Relaxed structures: Na2CN2

In Na2CN2, every C atom was replaced by Si or Ge. Each began in the structure of Na2CN2, and the atoms and the lattice relaxed within its symmetry.

Na2CN2 (C2/m), relaxed in r2SCAN (our DFT code):
{"group": "C2/m", "cell": {"a": 5.015, "b": 4.953, "c": 5.441, "beta": 109.02}, "sites": [["C", "2a", 0, 0, 0], ["N", "4i", 0.1623, 0, 0.226], ["Na", "4i", 0.1775, 0.5, 0.307]]}

Na2CN2 (C2/m), relaxed in GAM (VASP):
{"group": "C2/m", "cell": {"a": 5.078, "b": 5.054, "c": 5.678, "beta": 111.18}, "sites": [["C", "2a", 0, 0, 0], ["N", "4i", 0.1462, 0, 0.2287], ["Na", "4i", 0.1717, 0.5, 0.3117]]}

Na2CN2 (C2/m), relaxed in LDA (SIESTA):
{"group": "C2/m", "cell": {"a": 4.932, "b": 4.813, "c": 5.316, "beta": 107.61}, "sites": [["C", "2a", 0, 0, 0], ["N", "4i", 0.1719, 0, 0.2284], ["Na", "4i", 0.1815, 0.5, 0.3054]]}

Na2SiN2 (C2/m), relaxed in GAM (VASP):
{"group": "C2/m", "cell": {"a": 5.205, "b": 5.206, "c": 6.65, "beta": 113.02}, "sites": [["N", "4i", 0.1304, 0, 0.2603], ["Na", "4i", 0.1701, 0.5, 0.3398], ["Si", "2a", 0, 0, 0]]}

Na2GeN2 (I4/mmm), relaxed in PBEsol (our DFT code):
{"group": "I4/mmm", "cell": {"a": 3.602, "c": 12.471}, "sites": [["Ge", "2a", 0, 0, 0], ["N", "4e", 0, 0, 0.1361], ["Na", "4e", 0, 0, 0.3296]]}

Na2GeN2 (started in I4/mmm), relaxed in GAM (VASP):
{"group": "C2/m", "cell": {"a": 5.28, "b": 5.279, "c": 6.808, "beta": 112.77}, "sites": [["Ge", "2a", 0, 0, 0], ["N", "4i", 0.1354, 0, 0.2692], ["Na", "4i", 0.1719, 0.5, 0.3436]]}

Na2GeN2 (started in I4/mmm), relaxed in LDA (SIESTA):
{"group": "C2/m", "cell": {"a": 4.979, "b": 4.979, "c": 6.675, "beta": 111.73}, "sites": [["Ge", "2a", 0, 0, 0], ["N", "4i", 0.1387, 0, 0.2747], ["Na", "4i", 0.1714, 0.5, 0.3417]]}

Na2SiN2 (C2/m), held on the lattice of Na2CN2, relaxed in r2SCAN (our DFT code):
{"group": "C2/m", "cell": {"a": 5.016, "b": 4.953, "c": 5.439, "beta": 108.99}, "sites": [["N", "4i", 0.2436, 0.5, 0.7407], ["Na", "4i", 0.2136, 0.5, 0.3314], ["Si", "2a", 0, 0, 0]]}

Na2SiN2 (C2/m), held on the lattice of Na2CN2, relaxed in GAM (VASP):
{"group": "C2/m", "cell": {"a": 5.079, "b": 5.054, "c": 5.677, "beta": 111.16}, "sites": [["N", "4i", 0.2361, 0, 0.2685], ["Na", "4i", 0.2032, 0.5, 0.328], ["Si", "2a", 0, 0, 0]]}

Na2SiN2 (C2/m), held on the lattice of Na2CN2, relaxed in LDA (SIESTA):
{"group": "C2/m", "cell": {"a": 4.928, "b": 4.814, "c": 5.322, "beta": 107.65}, "sites": [["N", "4i", 0.2324, 0.5, 0.7459], ["Na", "4i", 0.2221, 0.5, 0.3363], ["Si", "2a", 0, 0, 0]]}
